Relaxed structures: KFeO3

In KFeO3, every O atom was replaced by S or Se. Each began in the structure of KFeO3, and the atoms and the lattice relaxed within its symmetry.

KFeO3 (R-3), spin-polarized, relaxed in PBEsol (VASP):
{"group": "R-3", "cell": {"a": 5.037, "c": 17.695}, "sites": [["Fe", "6c", 0, 0, 0.3346], ["K", "6c", 0, 0, 0.1394], ["O", "18f", 0.0021, 0.4067, 0.9415]]}

KFeS3 (R-3m), relaxed in PBEsol (VASP):
{"group": "R-3m", "cell": {"a": 6.025, "c": 19.868}, "sites": [["Fe", "6c", 0, 0, 0.3346], ["K", "6c", 0, 0, 0.1176], ["S", "18h", 0.0027, 0.5014, 0.9318]]}
